Relaxed structures from a DFT study of interstitial Ru in LiNbO3 (R3c)

They can include metastable forms and reference structures, such as a clean host or a free molecule. Learned potentials proposed many of the starting structures, and made any amorphous part.

A periodic cell (Li16Nb16O48Ru, charge +2), relaxed in r2SCAN:
81
Lattice="-5.1376 -8.8986 0 -10.2753 0 0 -5.1376 -2.9662 -9.2559" pbc="T T T"
Li -12.831 -7.382 -9.255
Li -7.737 -7.409 -9.252
Nb -17.868 -10.356 -8.609
Nb -12.909 -10.307 -8.603
Nb -15.438 -6.012 -8.592
Nb -10.274 -5.931 -8.44
O -14.536 -10.57 -7.671
O -9.387 -10.506 -7.742
O -12.179 -8.857 -7.65
O -17.288 -8.827 -7.668
O -14.417 -7.309 -7.669
O -6.798 -6.126 -7.661
O -14.672 -4.414 -7.734
O -6.769 -2.887 -7.731
O -9.282 -7.307 -7.616
O -11.967 -6.113 -7.618
O -9.585 -4.386 -7.611
O -11.853 -2.823 -7.649
Li -10.277 -8.855 -6.96
Li -12.801 -4.462 -6.962
Li -7.739 -4.485 -6.963
Li -15.413 -8.902 -6.884
Nb -5.143 -2.946 -6.655
Nb -12.879 -7.404 -6.215
Nb -7.705 -7.449 -6.214
Nb -10.247 -2.946 -6.211
O -11.029 -10.366 -5.367
O -8.371 -5.878 -5.357
O -6.055 -4.403 -5.381
O -13.743 -3.076 -5.367
O -16.079 -10.317 -5.338
O -13.86 -8.766 -5.339
O -8.71 -8.809 -5.344
O -16.313 -7.62 -5.33
O -11.184 -7.614 -5.346
O -13.552 -5.864 -5.334
O -11.28 -4.31 -5.349
O -8.572 -3.135 -5.332
Li -10.271 -5.922 -4.673
Li -17.92 -10.338 -4.649
Li -12.914 -10.34 -4.643
Li -15.402 -6.028 -4.636
Ru -5.148 -2.99 -4.17
Nb -10.327 -8.898 -3.964
Nb -7.635 -4.488 -3.985
Nb -12.834 -4.393 -3.975
Nb -15.415 -8.9 -3.891
O -9.335 -4.652 -3.055
O -11.955 -9.079 -3.032
O -6.835 -9.105 -3.039
O -9.615 -7.396 -3.043
O -14.742 -7.342 -3.029
O -11.866 -5.769 -3.046
O -6.718 -5.819 -3.022
O -4.325 -4.553 -3.024
O -12.163 -2.913 -3.027
O -6.904 -2.891 -3.016
O -4.205 -1.481 -3.04
O -9.264 -1.365 -3.031
Li -12.863 -7.395 -2.34
Li -7.708 -7.447 -2.337
Li -10.243 -2.959 -2.345
Li -5.158 -2.963 -1.793
Nb -10.273 -5.903 -1.708
Nb -5.146 -5.928 -1.575
Nb -7.702 -1.475 -1.582
Nb -2.577 -1.493 -1.584
O -8.418 -8.843 -0.763
O -13.731 -6.09 -0.751
O -8.696 -2.863 -0.763
O -13.516 -8.829 -0.729
O -11.268 -7.28 -0.748
O -6.149 -7.295 -0.728
O -8.615 -6.117 -0.732
O -10.953 -4.393 -0.74
O -5.814 -4.394 -0.655
O -3.579 -2.835 -0.662
O -11.179 -1.678 -0.724
O -6.045 -1.672 -0.649
Li -15.415 -8.898 -0.281
Li -5.122 -0.022 -0.001

A periodic cell (Li16Nb16O48Ru, charge +4, atomic moments summing to 1.9 μB), relaxed in r2SCAN:
81
Lattice="-5.1376 -8.8986 0 -10.2753 0 0 -5.1376 -2.9662 -9.2559" pbc="T T T"
Nb -17.888 -10.363 -8.606
Nb -12.898 -10.314 -8.602
Nb -15.443 -6.017 -8.603
Nb -10.274 -5.929 -8.449
O -14.538 -10.571 -7.669
O -9.404 -10.484 -7.729
O -17.288 -8.824 -7.668
O -14.413 -7.311 -7.666
O -14.651 -4.411 -7.728
O -6.768 -2.905 -7.725
O -12.169 -8.89 -7.631
O -9.259 -7.291 -7.617
O -11.961 -6.141 -7.619
O -6.77 -6.097 -7.635
O -9.608 -4.374 -7.614
O -11.891 -2.815 -7.63
Li -10.28 -8.826 -6.973
Li -12.778 -4.479 -6.975
Li -7.762 -4.49 -6.967
Li -15.412 -8.901 -6.892
Nb -5.132 -2.962 -6.711
Nb -7.675 -7.481 -6.238
Nb -12.92 -7.411 -6.236
Nb -10.236 -2.902 -6.236
O -11.173 -7.628 -5.351
O -8.359 -5.857 -5.356
O -11.299 -4.314 -5.357
O -10.959 -10.404 -5.31
O -16.095 -10.308 -5.345
O -13.858 -8.784 -5.345
O -8.699 -8.78 -5.323
O -16.301 -7.609 -5.337
O -13.535 -5.884 -5.315
O -6.066 -4.289 -5.307
O -13.806 -3.113 -5.31
O -8.604 -3.141 -5.315
Li -10.277 -5.931 -4.751
Li -12.906 -10.357 -4.631
Li -17.93 -10.339 -4.632
Li -15.406 -6.001 -4.628
Ru -5.142 -2.969 -4.169
Nb -10.326 -8.759 -3.955
Nb -7.805 -4.564 -3.953
Nb -12.696 -4.474 -3.957
Nb -15.412 -8.898 -3.895
O -4.303 -4.462 -3.105
O -6.848 -2.949 -3.1
O -4.269 -1.495 -3.103
O -11.931 -9.082 -3.024
O -6.833 -9.127 -3.049
O -14.761 -7.324 -3.044
O -9.559 -7.335 -3.016
O -11.85 -5.853 -3.014
O -6.732 -5.794 -3.015
O -9.428 -4.614 -3.023
O -12.172 -2.934 -3.017
O -9.241 -1.356 -3.041
Li -7.672 -7.468 -2.329
Li -12.904 -7.422 -2.33
Li -10.255 -2.913 -2.323
Li -5.15 -2.967 -1.8
Nb -10.276 -5.932 -1.6
Nb -5.155 -5.926 -1.59
Nb -7.697 -1.471 -1.59
Nb -2.57 -1.498 -1.59
O -8.404 -8.835 -0.778
O -13.729 -6.108 -0.772
O -8.701 -2.862 -0.778
O -13.51 -8.84 -0.722
O -11.244 -7.314 -0.71
O -6.144 -7.283 -0.724
O -8.603 -6.084 -0.701
O -10.985 -4.407 -0.709
O -5.793 -4.397 -0.666
O -3.58 -2.822 -0.671
O -11.18 -1.684 -0.724
O -6.051 -1.688 -0.663
Li -15.416 -8.902 -0.372
Li -7.669 -4.393 -0.008
Li -2.636 -4.443 -0.013
Li -5.108 -0.059 -0.01

A periodic cell (Li16Nb16O48Ru), relaxed in r2SCAN:
81
Lattice="-5.1376 -8.8986 0 -10.2753 0 0 -5.1376 -2.9662 -9.2559" pbc="T T T"
Li -10.294 -11.784 -9.251
Li -17.946 -7.413 -9.217
Li -12.875 -7.409 -9.244
Li -10.269 -2.998 -9.233
Nb -17.957 -10.394 -8.757
Nb -12.899 -10.298 -8.549
Nb -15.293 -5.891 -8.535
Nb -10.322 -5.949 -8.518
O -17.337 -8.91 -7.664
O -9.302 -7.293 -7.679
O -6.766 -6.131 -7.685
O -9.311 -10.596 -7.643
O -14.547 -10.515 -7.581
O -12.157 -8.839 -7.612
O -14.391 -7.298 -7.618
O -11.973 -6.133 -7.592
O -9.652 -4.39 -7.596
O -11.896 -2.774 -7.619
O -6.715 -2.812 -7.635
O -14.644 -4.418 -7.53
Li -10.265 -8.885 -6.973
Li -15.418 -8.798 -6.987
Li -7.709 -4.449 -6.991
Li -12.776 -4.45 -6.896
Li -18.035 -10.281 -6.293
Nb -7.698 -7.326 -6.316
Nb -5.24 -2.944 -6.292
Nb -10.253 -2.961 -6.237
Nb -12.852 -7.395 -6.148
O -8.727 -8.748 -5.535
O -10.978 -10.325 -5.351
O -8.412 -5.845 -5.36
O -6.136 -4.35 -5.353
O -13.898 -8.794 -5.312
O -16.339 -7.663 -5.32
O -11.195 -7.608 -5.279
O -13.51 -5.87 -5.257
O -11.328 -4.291 -5.331
O -8.616 -3.107 -5.301
O -16.334 -10.435 -5.227
O -13.787 -2.979 -5.239
Li -12.829 -10.323 -4.597
Li -15.386 -5.932 -4.615
Li -10.327 -5.931 -4.617
Nb -10.1 -8.95 -3.973
Ru -2.661 -1.592 -3.968
Nb -15.456 -8.901 -3.918
Nb -7.688 -4.469 -3.936
Nb -12.812 -4.302 -3.875
O -11.926 -9.177 -3.037
O -14.762 -7.384 -3.013
O -9.527 -7.427 -3.026
O -11.815 -5.817 -3.014
O -6.695 -5.821 -3.029
O -9.355 -4.689 -3.023
O -4.227 -4.604 -3
O -7.052 -2.961 -2.988
O -9.32 -1.371 -3.036
O -6.851 -9.009 -2.853
O -4.306 -1.489 -2.786
O -11.874 -3.101 -2.683
Li -12.801 -7.441 -2.591
Li -7.72 -7.381 -2.215
Li -5.21 -3.054 -2.208
Li -10.06 -3.004 -2.25
Nb -10.32 -5.921 -1.659
Nb -7.656 -1.424 -1.677
Nb -5.147 -5.914 -1.617
Nb -2.546 -1.526 -1.415
O -13.599 -8.842 -0.754
O -11.241 -7.379 -0.765
O -6.126 -7.252 -0.675
O -13.73 -6.069 -0.736
O -8.593 -6.145 -0.712
O -5.848 -4.386 -0.707
O -8.713 -2.84 -0.726
O -8.411 -8.87 -0.571
O -10.892 -4.476 -0.621
O -3.554 -2.895 -0.59
O -6.077 -1.67 -0.648
O -11.136 -1.593 -0.537

A periodic cell (Li16Nb16O48Ru, charge +1, atomic moments summing to 0.9 μB), relaxed in r2SCAN:
81
Lattice="-5.1376 -8.8986 0 -10.2753 0 0 -5.1376 -2.9662 -9.2559" pbc="T T T"
Li -7.724 -7.426 -9.246
Nb -17.879 -10.389 -8.635
Nb -12.904 -10.303 -8.6
Nb -15.426 -6.057 -8.64
Nb -10.273 -5.927 -8.439
O -9.412 -10.5 -7.753
O -14.535 -10.566 -7.67
O -14.407 -7.329 -7.673
O -14.691 -4.44 -7.705
O -6.767 -2.885 -7.75
O -11.848 -2.845 -7.653
O -17.322 -8.853 -7.625
O -12.174 -8.855 -7.645
O -9.292 -7.304 -7.613
O -11.966 -6.111 -7.615
O -6.794 -6.123 -7.64
O -9.574 -4.388 -7.608
Li -10.273 -8.862 -6.955
Li -12.815 -4.461 -6.971
Li -7.718 -4.48 -6.962
Li -15.419 -8.908 -6.896
Nb -5.124 -2.963 -6.673
Nb -7.665 -7.443 -6.263
Nb -12.883 -7.399 -6.209
Nb -10.259 -2.946 -6.215
O -11.052 -10.368 -5.375
O -6.08 -4.34 -5.357
O -13.71 -3.038 -5.386
O -16.079 -10.313 -5.337
O -13.857 -8.77 -5.335
O -8.722 -8.769 -5.305
O -16.299 -7.618 -5.323
O -11.2 -7.613 -5.342
O -13.566 -5.851 -5.339
O -8.383 -5.873 -5.34
O -11.277 -4.318 -5.349
O -8.59 -3.127 -5.332
Li -17.919 -10.31 -4.655
Li -10.28 -5.939 -4.673
Li -12.913 -10.354 -4.642
Li -15.419 -5.993 -4.644
Ru -5.116 -2.943 -4.166
Nb -10.305 -8.953 -3.999
Nb -7.69 -4.528 -4.003
Nb -12.843 -4.372 -3.979
Nb -15.41 -8.893 -3.888
O -11.88 -5.759 -3.053
O -11.959 -9.081 -3.026
O -6.823 -9.098 -3.028
O -9.651 -7.413 -3.017
O -14.732 -7.34 -3.025
O -6.719 -5.823 -3.019
O -9.363 -4.622 -3.041
O -4.329 -4.532 -3.023
O -12.157 -2.907 -3.021
O -6.883 -2.908 -3.035
O -4.169 -1.48 -2.999
O -9.267 -1.372 -3.038
Li -12.84 -7.396 -2.342
Li -7.729 -7.445 -2.342
Li -10.246 -2.96 -2.331
Li -5.145 -2.967 -1.798
Nb -10.26 -5.928 -1.744
Nb -5.155 -5.925 -1.582
Nb -7.672 -1.48 -1.623
Nb -2.57 -1.491 -1.568
O -8.419 -8.846 -0.754
O -13.74 -6.093 -0.754
O -8.686 -2.851 -0.754
O -13.514 -8.851 -0.726
O -11.281 -7.257 -0.708
O -6.146 -7.294 -0.732
O -8.603 -6.124 -0.738
O -10.976 -4.399 -0.726
O -11.164 -1.672 -0.727
O -6.029 -1.675 -0.654
O -5.814 -4.393 -0.65
O -3.564 -2.842 -0.649
Li -15.405 -8.9 -0.28
Li -7.697 -4.424 -0.005
Li -5.128 -0.006 -0.006

A periodic cell (Li16Nb16O48Ru, charge +3, atomic moments summing to 1 μB), relaxed in r2SCAN:
81
Lattice="-5.1376 -8.8986 0 -10.2753 0 0 -5.1376 -2.9662 -9.2559" pbc="T T T"
Li -12.817 -7.37 -9.254
Li -7.749 -7.398 -9.251
Nb -17.872 -10.354 -8.614
Nb -12.883 -10.335 -8.593
Nb -15.434 -5.999 -8.585
Nb -10.273 -5.927 -8.443
O -14.533 -10.571 -7.671
O -9.386 -10.47 -7.735
O -17.288 -8.823 -7.67
O -14.416 -7.311 -7.665
O -14.66 -4.411 -7.734
O -6.752 -2.893 -7.732
O -12.172 -8.878 -7.64
O -9.267 -7.296 -7.623
O -11.962 -6.134 -7.616
O -6.785 -6.112 -7.647
O -9.591 -4.378 -7.614
O -11.872 -2.817 -7.644
Li -10.276 -8.83 -6.964
Li -12.791 -4.474 -6.975
Li -7.737 -4.479 -6.963
Li -15.419 -8.898 -6.889
Nb -5.099 -2.926 -6.678
Nb -7.699 -7.456 -6.223
Nb -12.9 -7.423 -6.229
Nb -10.238 -2.918 -6.23
O -8.373 -5.875 -5.351
O -11.289 -4.317 -5.359
O -6.092 -4.334 -5.359
O -11.014 -10.413 -5.328
O -16.093 -10.315 -5.342
O -13.866 -8.782 -5.341
O -8.716 -8.797 -5.342
O -16.31 -7.612 -5.336
O -11.179 -7.639 -5.345
O -13.54 -5.89 -5.32
O -13.778 -3.123 -5.347
O -8.595 -3.134 -5.321
Li -17.952 -10.357 -4.662
Li -10.261 -5.925 -4.702
Li -12.911 -10.348 -4.624
Li -15.407 -6.01 -4.644
Ru -5.17 -3.008 -4.163
Nb -12.729 -4.46 -3.976
Nb -7.715 -4.52 -3.96
Nb -15.425 -8.895 -3.895
Nb -10.322 -8.81 -3.95
O -6.849 -9.117 -3.052
O -4.305 -4.493 -3.076
O -4.264 -1.507 -3.09
O -11.941 -9.072 -3.02
O -9.571 -7.374 -3.017
O -14.755 -7.328 -3.041
O -11.847 -5.829 -3.035
O -6.716 -5.804 -3.021
O -9.383 -4.646 -3.046
O -12.17 -2.936 -3.022
O -6.925 -2.91 -3.036
O -9.268 -1.352 -3.028
Li -12.879 -7.416 -2.334
Li -7.679 -7.449 -2.326
Li -10.25 -2.941 -2.335
Li -5.167 -2.948 -1.8
Nb -10.254 -5.908 -1.628
Nb -5.141 -5.923 -1.582
Nb -7.706 -1.47 -1.584
Nb -2.572 -1.5 -1.597
O -8.407 -8.841 -0.773
O -13.718 -6.086 -0.772
O -8.708 -2.859 -0.765
O -13.516 -8.823 -0.731
O -11.245 -7.296 -0.729
O -6.138 -7.282 -0.729
O -8.596 -6.097 -0.712
O -10.968 -4.397 -0.724
O -5.802 -4.391 -0.665
O -3.587 -2.825 -0.673
O -11.192 -1.683 -0.725
O -6.057 -1.677 -0.649
Li -15.415 -8.901 -0.33
Li -5.111 -0.041 -0.005

A periodic cell (Li16Nb16O48Ru, charge +6, atomic moments summing to 1.9 μB), relaxed in r2SCAN:
81
Lattice="-5.1376 -8.8986 0 -10.2753 0 0 -5.1376 -2.9662 -9.2559" pbc="T T T"
Nb -17.852 -10.361 -8.629
Nb -12.919 -10.293 -8.61
Nb -15.463 -6.067 -8.631
Nb -10.271 -5.926 -8.418
O -14.596 -4.444 -7.752
O -14.549 -10.562 -7.66
O -9.399 -10.449 -7.723
O -17.279 -8.818 -7.667
O -14.411 -7.324 -7.663
O -6.786 -2.916 -7.703
O -12.179 -8.906 -7.608
O -9.253 -7.288 -7.59
O -11.955 -6.155 -7.588
O -6.748 -6.096 -7.607
O -9.614 -4.368 -7.585
O -11.895 -2.795 -7.607
Li -10.303 -8.809 -7.012
Li -12.736 -4.479 -7.023
Li -7.765 -4.514 -7.006
Li -15.414 -8.899 -6.88
Nb -5.097 -2.996 -6.869
Nb -7.668 -7.529 -6.249
Nb -12.956 -7.404 -6.24
Nb -10.207 -2.867 -6.241
O -8.352 -5.865 -5.361
O -11.298 -4.306 -5.364
O -10.89 -10.481 -5.266
O -16.093 -10.308 -5.329
O -13.866 -8.78 -5.332
O -8.699 -8.804 -5.29
O -16.307 -7.615 -5.325
O -11.186 -7.65 -5.344
O -13.559 -5.881 -5.283
O -6.032 -4.198 -5.284
O -13.898 -3.108 -5.294
O -8.586 -3.12 -5.279
Li -10.284 -5.942 -4.859
Li -17.916 -10.355 -4.623
Li -12.919 -10.323 -4.62
Li -15.436 -6.012 -4.637
Ru -5.162 -2.957 -4.104
Nb -10.329 -8.72 -3.966
Nb -7.848 -4.598 -3.994
Nb -12.658 -4.485 -4.006
Nb -15.413 -8.892 -3.888
O -4.344 -4.33 -3.086
O -6.776 -2.975 -3.079
O -4.307 -1.539 -3.079
O -11.917 -9.129 -3.029
O -6.828 -9.143 -3.028
O -14.78 -7.306 -3.028
O -9.546 -7.326 -3.013
O -11.851 -5.849 -3.019
O -6.689 -5.743 -3.03
O -9.43 -4.605 -3.015
O -12.223 -2.938 -3.026
O -9.229 -1.339 -3.019
Li -12.918 -7.412 -2.354
Li -7.665 -7.476 -2.345
Li -10.252 -2.905 -2.347
Li -5.151 -2.953 -1.717
Nb -10.274 -5.935 -1.617
Nb -5.173 -5.942 -1.552
Nb -7.704 -1.457 -1.556
Nb -2.56 -1.505 -1.567
O -8.396 -8.836 -0.769
O -13.728 -6.109 -0.778
O -8.7 -2.869 -0.786
O -13.516 -8.826 -0.701
O -11.229 -7.322 -0.714
O -6.151 -7.293 -0.703
O -8.603 -6.076 -0.701
O -11.004 -4.419 -0.712
O -11.171 -1.696 -0.712
Li -15.42 -8.911 -0.606
O -5.787 -4.399 -0.639
O -3.582 -2.816 -0.645
O -6.062 -1.688 -0.629
Li -2.661 -4.451 -0.033
Li -7.666 -4.38 -0.019
Li -5.093 -0.072 -0.022

A periodic cell (Li16Nb16O48Ru, charge +5, atomic moments summing to 2.8 μB), relaxed in r2SCAN:
81
Lattice="-5.1376 -8.8986 0 -10.2753 0 0 -5.1376 -2.9662 -9.2559" pbc="T T T"
Nb -17.86 -10.358 -8.628
Nb -12.918 -10.293 -8.62
Nb -15.454 -6.044 -8.621
Nb -10.274 -5.928 -8.422
O -14.546 -10.567 -7.67
O -9.406 -10.45 -7.738
O -17.283 -8.817 -7.671
O -14.412 -7.316 -7.665
O -14.626 -4.421 -7.738
O -6.791 -2.919 -7.732
O -12.177 -8.9 -7.62
O -9.253 -7.286 -7.595
O -11.961 -6.148 -7.598
O -6.756 -6.093 -7.62
O -9.614 -4.369 -7.594
O -11.9 -2.802 -7.618
Li -10.292 -8.81 -6.985
Li -12.761 -4.479 -6.991
Li -7.767 -4.502 -6.977
Li -15.412 -8.899 -6.886
Nb -5.13 -2.961 -6.834
Nb -7.666 -7.504 -6.24
Nb -12.942 -7.409 -6.235
Nb -10.223 -2.883 -6.237
O -11.177 -7.646 -5.354
O -8.343 -5.855 -5.357
O -11.312 -4.302 -5.361
O -10.923 -10.473 -5.292
O -16.097 -10.305 -5.339
O -13.86 -8.788 -5.339
O -8.692 -8.791 -5.306
O -16.298 -7.611 -5.332
O -13.547 -5.887 -5.294
O -6.025 -4.223 -5.29
O -13.884 -3.111 -5.294
O -8.6 -3.131 -5.297
Li -10.278 -5.934 -4.808
Li -17.931 -10.354 -4.636
Li -12.896 -10.35 -4.634
Li -15.421 -5.999 -4.634
Ru -5.144 -2.971 -4.098
Nb -10.328 -8.747 -3.972
Nb -7.818 -4.576 -3.97
Nb -12.683 -4.477 -3.975
Nb -15.413 -8.899 -3.891
O -4.316 -4.42 -3.07
O -6.809 -2.958 -3.068
O -4.293 -1.526 -3.073
O -11.918 -9.104 -3.03
O -6.831 -9.138 -3.038
O -14.773 -7.322 -3.033
O -9.556 -7.335 -3.021
O -11.851 -5.853 -3.018
O -6.719 -5.773 -3.021
O -9.428 -4.607 -3.022
O -12.196 -2.934 -3.022
O -9.233 -1.349 -3.029
Li -12.909 -7.425 -2.351
Li -7.667 -7.471 -2.348
Li -10.255 -2.907 -2.339
Li -5.146 -2.966 -1.727
Nb -10.276 -5.932 -1.622
Nb -5.161 -5.928 -1.575
Nb -7.696 -1.468 -1.575
Nb -2.566 -1.502 -1.575
O -8.404 -8.833 -0.779
O -13.725 -6.11 -0.778
O -8.7 -2.864 -0.779
O -13.505 -8.832 -0.718
O -11.229 -7.318 -0.713
O -6.151 -7.285 -0.719
O -8.604 -6.072 -0.708
O -10.993 -4.414 -0.712
O -11.172 -1.69 -0.721
O -5.787 -4.404 -0.638
O -3.577 -2.816 -0.645
O -6.057 -1.691 -0.637
Li -15.415 -8.903 -0.529
Li -7.666 -4.383 -0.008
Li -2.649 -4.448 -0.018
Li -5.099 -0.069 -0.013

A periodic cell (Li16Nb16O48Ru, charge +6, atomic moments summing to 1.9 μB), relaxed in r2SCAN:
81
Lattice="-5.1376 -8.8986 0 -10.2753 0 0 -5.1376 -2.9662 -9.2559" pbc="T T T"
Li -17.909 -7.399 -9.121
Li -10.258 -2.926 -8.825
Nb -17.937 -10.379 -8.516
Nb -15.329 -5.94 -8.544
Nb -10.207 -5.877 -8.533
Nb -12.782 -10.389 -8.39
O -9.326 -10.581 -7.677
O -17.249 -8.828 -7.685
O -14.336 -7.296 -7.666
O -9.217 -7.231 -7.672
O -11.915 -6.086 -7.677
O -6.731 -6.118 -7.678
O -14.65 -4.384 -7.657
O -6.678 -2.904 -7.656
O -14.469 -10.534 -7.59
O -12.064 -8.844 -7.648
O -9.569 -4.349 -7.616
O -11.781 -2.817 -7.578
Li -10.138 -8.879 -7.133
Li -15.386 -8.839 -7.047
Li -7.699 -4.507 -7.028
Li -12.777 -4.426 -7.03
Nb -12.723 -7.315 -6.302
Nb -5.068 -3.088 -6.286
Nb -7.629 -7.377 -6.249
Nb -10.321 -2.92 -6.157
O -10.949 -10.371 -5.404
O -8.639 -8.783 -5.421
O -8.306 -5.836 -5.369
O -13.721 -8.746 -5.33
O -16.236 -7.598 -5.348
O -11.092 -7.541 -5.34
O -13.459 -5.852 -5.342
O -6.047 -4.352 -5.279
O -11.205 -4.332 -5.277
O -13.692 -3.152 -5.324
O -8.559 -3.07 -5.31
O -16.084 -10.311 -5.218
Li -17.967 -10.359 -4.696
Li -15.333 -5.954 -4.711
Li -10.168 -5.922 -4.713
Li -12.778 -10.354 -4.596
Nb -10.257 -9.043 -4.215
Nb -15.149 -8.834 -4.06
Nb -12.819 -4.431 -3.983
Nb -7.757 -4.281 -4.047
O -12.11 -2.873 -3.053
O -11.766 -9.068 -3.018
O -6.864 -8.822 -2.994
O -9.36 -7.409 -3.01
O -14.729 -7.306 -3.025
O -6.838 -5.957 -2.989
O -11.82 -5.831 -3.027
O -9.298 -4.676 -3.007
O -4.227 -4.628 -3.046
O -6.973 -2.916 -3.016
O -9.191 -1.288 -3.017
O -4.073 -1.273 -3.032
Li -12.806 -7.505 -2.363
Li -5.124 -2.923 -2.369
Li -10.15 -2.914 -2.325
Ru -7.633 -7.372 -2.162
Li -10.233 -8.949 -1.654
Nb -10.413 -5.879 -1.671
Nb -4.927 -5.816 -1.596
Nb -2.482 -1.64 -1.639
Nb -7.65 -1.472 -1.577
O -8.339 -8.761 -0.832
O -6.138 -7.278 -0.818
O -8.503 -6.228 -0.837
O -13.429 -8.796 -0.736
O -11.098 -7.376 -0.725
O -13.621 -6.071 -0.694
O -10.904 -4.396 -0.693
O -5.766 -4.379 -0.73
O -8.644 -2.832 -0.724
O -3.494 -2.847 -0.693
O -11.112 -1.647 -0.739
O -5.916 -1.566 -0.726
Li -15.329 -8.896 -0.101
Li -7.629 -4.421 -0.075

A periodic cell (Li16Nb16O48Ru, charge +5, atomic moments summing to 2.8 μB), relaxed in r2SCAN:
81
Lattice="-5.1376 -8.8986 0 -10.2753 0 0 -5.1376 -2.9662 -9.2559" pbc="T T T"
Nb -12.912 -10.317 -8.57
Nb -10.337 -6.038 -8.593
Nb -18.037 -10.337 -8.55
Nb -15.379 -5.901 -8.442
O -9.433 -10.565 -7.675
O -17.355 -8.818 -7.655
O -9.557 -4.43 -7.71
O -11.881 -2.85 -7.725
O -14.565 -10.5 -7.634
O -12.193 -8.812 -7.643
O -14.452 -7.302 -7.587
O -9.337 -7.299 -7.605
O -11.973 -6.102 -7.615
O -6.838 -6.084 -7.594
O -6.769 -2.799 -7.637
O -14.733 -4.38 -7.547
Li -15.493 -8.883 -6.996
Li -10.301 -8.923 -7.012
Li -12.857 -4.41 -6.987
Li -7.707 -4.432 -6.911
Nb -10.265 -3.115 -6.517
Nb -12.846 -7.418 -6.281
Nb -7.679 -7.31 -6.282
Nb -5.297 -2.898 -6.289
O -13.567 -5.849 -5.353
O -16.282 -10.379 -5.3
O -10.977 -10.274 -5.331
O -8.615 -8.896 -5.308
O -13.856 -8.793 -5.326
O -16.349 -7.625 -5.315
O -11.17 -7.577 -5.337
O -8.432 -5.892 -5.305
O -6.213 -4.262 -5.339
O -11.315 -4.235 -5.343
O -8.755 -3.133 -5.312
O -13.731 -2.953 -5.306
Li -7.723 -1.546 -4.658
Li -10.289 -5.868 -4.628
Li -5.257 -5.879 -4.638
Ru -2.583 -1.46 -4.437
Nb -15.28 -8.823 -3.95
Nb -12.937 -4.596 -3.961
Li -10.304 -2.977 -3.956
Nb -10.415 -8.779 -3.914
Nb -7.742 -4.426 -3.883
O -6.878 -9.128 -3.123
O -12.164 -2.835 -3.132
O -4.099 -1.348 -3.113
O -12 -9.056 -3.001
O -14.737 -7.339 -2.996
O -9.632 -7.329 -3.022
O -11.891 -5.783 -3.01
O -6.745 -5.788 -3.03
O -4.291 -4.593 -3.037
O -9.478 -4.519 -3.029
O -7.088 -2.871 -3.029
O -9.413 -1.422 -3.021
Li -7.747 -7.392 -2.36
Li -5.19 -2.948 -2.383
Li -12.861 -7.397 -2.184
Li -10.273 -2.937 -1.864
Nb -10.31 -5.873 -1.57
Nb -5.191 -5.931 -1.591
Nb -7.74 -1.484 -1.563
Nb -2.597 -1.475 -1.446
O -13.555 -8.826 -0.739
O -8.458 -8.829 -0.694
O -6.194 -7.286 -0.73
O -11.325 -7.23 -0.735
O -13.799 -6.098 -0.708
O -8.626 -6.088 -0.708
O -5.88 -4.375 -0.702
O -10.969 -4.345 -0.66
O -3.57 -2.88 -0.706
O -6.063 -1.672 -0.718
O -8.745 -2.819 -0.63
O -11.193 -1.633 -0.635
Li -10.39 -8.865 -0.192
Li -7.766 -4.441 -0.06
Li -5.146 -8.843 -0.019
Li -12.836 -4.479 -0.009

A periodic cell (Li16Nb16O48Ru, charge +3, atomic moments summing to 1 μB), relaxed in r2SCAN:
81
Lattice="-5.1376 -8.8986 0 -10.2753 0 0 -5.1376 -2.9662 -9.2559" pbc="T T T"
Li -10.266 -2.992 -9.252
Nb -17.844 -10.34 -8.861
Nb -12.901 -10.378 -8.58
Nb -15.397 -5.9 -8.558
Nb -10.344 -5.914 -8.561
O -14.541 -10.529 -7.658
O -9.358 -10.482 -7.68
O -17.384 -8.888 -7.672
O -9.398 -7.369 -7.663
O -14.418 -7.32 -7.672
O -12.009 -6.127 -7.691
O -6.846 -6.147 -7.686
O -9.648 -4.382 -7.666
O -11.914 -2.751 -7.664
O -6.699 -2.803 -7.702
O -12.071 -8.888 -7.608
O -14.747 -4.414 -7.608
Li -15.463 -8.901 -6.961
Li -12.828 -4.412 -6.985
Li -7.718 -4.397 -6.984
Ru -10.271 -8.99 -6.683
Li -17.929 -10.383 -6.305
Nb -12.969 -7.371 -6.251
Nb -7.693 -7.329 -6.296
Nb -5.155 -2.906 -6.284
Nb -10.3 -2.963 -6.245
O -16.218 -10.324 -5.365
O -8.693 -8.898 -5.389
O -13.891 -8.757 -5.359
O -16.372 -7.599 -5.358
O -11.143 -7.622 -5.423
O -8.433 -5.877 -5.371
O -11.328 -4.302 -5.381
O -6.167 -4.29 -5.383
O -8.64 -3.122 -5.358
O -13.751 -2.995 -5.361
O -11.083 -10.307 -5.274
O -13.547 -5.86 -5.339
Li -10.302 -5.892 -4.683
Li -12.953 -10.348 -4.625
Li -5.165 -5.901 -4.609
Li -2.637 -1.473 -4.197
Nb -7.661 -4.396 -3.978
Nb -15.476 -8.894 -3.917
Nb -12.86 -4.401 -3.916
Nb -10.319 -8.883 -3.789
O -14.798 -7.344 -3.076
O -9.573 -7.338 -3.057
O -11.858 -5.762 -3.063
O -6.738 -5.779 -3.063
O -9.392 -4.603 -3.069
O -4.272 -4.604 -3.089
O -9.31 -1.344 -3.056
O -6.855 -9.093 -2.994
O -12.001 -9.006 -2.973
O -12.206 -2.876 -2.984
O -7.06 -2.871 -3.037
O -4.196 -1.347 -2.942
Li -12.915 -7.321 -2.513
Li -10.298 -2.923 -2.37
Li -7.693 -7.408 -2.337
Li -5.17 -2.98 -2.302
Nb -10.205 -5.798 -1.691
Nb -5.195 -5.907 -1.64
Nb -7.758 -1.476 -1.616
Nb -2.585 -1.49 -1.51
O -11.212 -7.298 -0.807
O -13.736 -6.09 -0.819
O -5.842 -4.357 -0.76
O -13.613 -8.85 -0.705
O -8.416 -8.827 -0.678
O -6.163 -7.258 -0.745
O -8.602 -6.065 -0.704
O -10.976 -4.389 -0.719
O -8.753 -2.841 -0.723
O -3.577 -2.848 -0.656
O -6.1 -1.658 -0.698
O -11.183 -1.645 -0.653
Li -12.857 -4.444 -0.063
Li -5.196 -8.836 -0.032
Li -7.701 -4.396 -0.05
